Na3TaSe3S (Cm)

Na3TaSe3S was modelled from Na3TaS4 (I-42m) by replacing 75% of the S by Se in an ordered pattern.

How was it computed?
We optimised the atoms and lattice with plane-wave r2SCAN, keeping the symmetry. For comparison we relaxed it with the hybrid HSE06, PBEsol and the machine-learned potential SevenNet-0.

Computing times, on virtual CPUs of a shared Intel Xeon server
Method | k-points | One run
r2SCAN | 6×6×6 | 2.1 min on 4 CPUs
PBEsol | 6×6×6 | 3.1 min on 2 CPUs
HISS | 3×3×3 | 4 min on 1 CPU
HSE06 | 3×3×3 | 3.5 min on 1 CPU
SevenNet-0 | n/a | under 1 s on 1 CPU
One run is the wall time to compute the 8-atom cell from scratch, at fixed geometry with those k-points, plus any analysis of its bands, orbitals and charges, which differs between methods. Semilocal runs correct the energies, forces and stresses of HISS and HSE06 for a coarse k-mesh, and a single run's time leaves them out.

The formation energy's elemental references include the S8 molecule. The HSE06 k-mesh is coarse, which can put its gap about 0.05 eV off.

Where are the atoms?
Monoclinic, Cm (No. 8), with a = 8.940 Å, b = 9.138 Å, c = 7.457 Å, β = 125.4°
Na 2a (0.009, 0, 0.003), 4b (0.498, 0.241, 0.490)
S 2a (0.393, 0, 0.220)
Se 4b (0.388, 0.216, 0.781), 2a (0.827, 0, 0.231)
Ta 2a (0.497, 0, 0.006)

Na has 1 S at 2.75 to 2.82 and 3 Se at 2.87 to 2.96 Å; Ta has 1 S at 2.27 and 3 Se at 2.40 Å.

What is known of its stability?
At 0 K, r2SCAN finds no imaginary vibration at the zone centre.

What does the calculation predict?
Property | r2SCAN | HSE06 | PBEsol | SevenNet-0
Band gap (eV) | 2.62 | 3.15 | 2.24 | n/a
Formation energy (eV/atom) | −1.188 | −1.124 | −0.938 | −0.997
Volume per atom (Å³) | 31.02 | 31.45 | 30.74 | 31.66
Mean static permittivity | 6.0 | n/a | 6.6 | n/a
Bulk modulus (GPa) | n/a | 21 | 21 | 18
Harmonic-mean electron mass (m_e) | 1.095 | 0.981 | 0.981 | n/a

In r2SCAN the gap is indirect; the valence edge is mainly Se p; the conduction edge is mainly Ta d and Na s.